Relaxed structures: BN

In BN, every N atom was replaced by P or As. Each began in the structure of BN, and the atoms and the lattice relaxed within its symmetry.

BAs (P-6m2), relaxed in rev-vdW-DF2 (Quantum ESPRESSO) (doubtful):
{"group": "P-6m2", "cell": {"a": 3.392, "c": 7.449}, "sites": [["As", "1c", "1/3", "2/3", 0], ["As", "1f", "2/3", "1/3", 0.5], ["B", "1a", 0, 0, 0], ["B", "1d", "1/3", "2/3", 0.5]]}
